Relaxed structures: CrCo

In CrCo, a fraction x of the Cr atoms was replaced by Fe. Every composition used one cell of 8 atoms with 4 of these sites, and the atoms and the lattice relaxed.

CrCo (Pmma), relaxed in PBEsol (GPAW):
{"group": "Pmma", "cell": {"a": 3.971, "b": 2.457, "c": 4.307}, "sites": [["Co", "2e", 0.25, 0, 0.672], ["Cr", "2f", 0.25, 0.5, 0.1723]]}

FeCo (Pmma), spin-polarized, relaxed in PBEsol (GPAW):
{"group": "Pmma", "cell": {"a": 3.902, "b": 2.426, "c": 4.246}, "sites": [["Co", "2f", 0.25, 0.5, 0.6649], ["Fe", "2e", 0.25, 0, 0.1643]]}
